Computed properties of IrIn4 (Im-3m)

IrIn4 was modelled from CoIn4 (Im-3m) by replacing Co by Ir.

Our DFT code relaxed the cell in r2SCAN, with our DFT code's soft PAW datasets, plane waves to 500 eV, Gaussian smearing of 0.1 eV. A copy was also relaxed with the hybrid HSE06 (our DFT code), PBEsol (Quantum ESPRESSO) and the machine-learned potential PET-OMat-S.

Computing times, on virtual CPUs of a shared AMD EPYC server
Method | k-points | One run
r2SCAN (our DFT code) | 8×8×8 | 32 s on 1 CPU
r2SCAN (VASP) | 8×8×8 | not given
PBEsol (Quantum ESPRESSO) | 8×8×8 | not given
r2SCAN (our DFT code, second run) | 8×8×8 | 59 s on 1 CPU
MS0 (VASP) | 8×8×8 | not given
HSE06 (our DFT code) | 7×7×7 | 54 s on 4 CPUs
PET-OMat-S | n/a | under 1 s on 1 CPU
One run is the wall time to compute the 5-atom cell from scratch, at fixed geometry with those k-points, plus any analysis of its bands, orbitals and charges, which differs between methods.

A machine-learned potential finds that this structure, once disturbed, distorts and gains at least 81 meV per atom. HSE06 tends to make a metal's bands too wide and its moments too large, so a GGA is often nearer to measurement. The density of states is a broadened average over interpolated bands, and can be 20% or more from the value at the Fermi level itself.

The crystal is cubic (Im-3m). Its primitive cell in fractional coordinates:
a, b, c = 5.407, 5.407, 5.407 Å; α, β, γ = 109.47°, 109.47°, 109.47°
Ir 0 0 0
In 0.5 0.5 0.5
In 0.5 0 0
In 0 0 0.5
In 0 0.5 0

Formation energy (eV/atom): r2SCAN gives −0.096, HSE06 gives −0.095, PBEsol gives −0.007, PET-OMat-S gives −0.027
Volume per atom (Å³): r2SCAN gives 24.34, HSE06 gives 24.23, PBEsol gives 23.82, PET-OMat-S gives 25.07
Bulk modulus (GPa): PET-OMat-S gives 65
Density of states at E_F (states/eV per atom): r2SCAN gives 0.78, HSE06 gives 0.68, PBEsol gives 0.82
Highest phonon at Γ (cm⁻¹): HSE06 gives 217, PET-OMat-S gives 202

It has no band gap in r2SCAN, and the states at the Fermi level are mainly In p and Ir d. It has none in HSE06 either.

At 0 K, HSE06 finds it unstable, with imaginary vibration at the zone centre (down to 29i cm⁻¹).